Relaxed structures: ScAlO3

Biaxial strain was applied to ScAlO3 in the (0001) plane. Positive strain is tensile. Indices refer to the conventional cell of the ordered crystal (R3c). The atoms and the rest of the lattice relaxed, so that the only stress is the imposed one.

ScAlO3 (R3c), -1.6% biaxial strain in the (0001) plane, relaxed in PBEsol (Quantum ESPRESSO):
{"group": "R3c", "cell": {"a": 4.986, "c": 13.339}, "sites": [["Al", "6a", 0, 0, 0.1498], ["O", "18b", 0.0141, 0.3941, 0.412], ["Sc", "6a", 0, 0, 0.3642]]}

ScAlO3 (R3c), -0.8% biaxial strain in the (0001) plane, relaxed in PBEsol (Quantum ESPRESSO):
{"group": "R3c", "cell": {"a": 5.026, "c": 13.251}, "sites": [["Al", "6a", 0, 0, 0.3506], ["O", "18b", 0.0608, 0.3479, 0.9214], ["Sc", "6a", 0, 0, 0.1351]]}

ScAlO3 (R3c), +0.8% biaxial strain in the (0001) plane, relaxed in PBEsol (Quantum ESPRESSO):
{"group": "R3c", "cell": {"a": 5.107, "c": 13.086}, "sites": [["Al", "6a", 0, 0, 0.3514], ["O", "18b", 0.0609, 0.3487, 0.9216], ["Sc", "6a", 0, 0, 0.1339]]}

ScAlO3 (R3c), +1.6% biaxial strain in the (0001) plane, relaxed in PBEsol (Quantum ESPRESSO):
{"group": "R3c", "cell": {"a": 5.148, "c": 13.007}, "sites": [["Al", "6a", 0, 0, 0.3517], ["O", "18b", 0.061, 0.3491, 0.9217], ["Sc", "6a", 0, 0, 0.1333]]}

ScAlO3 (R3c), +1.6% biaxial strain in the (0001) plane, other dimensions held, relaxed in PBEsol (Quantum ESPRESSO):
{"group": "R3c", "cell": {"a": 5.148, "c": 13.167}, "sites": [["Al", "6a", 0, 0, 0.3516], ["O", "18b", 0.06, 0.3492, 0.9212], ["Sc", "6a", 0, 0, 0.1348]]}
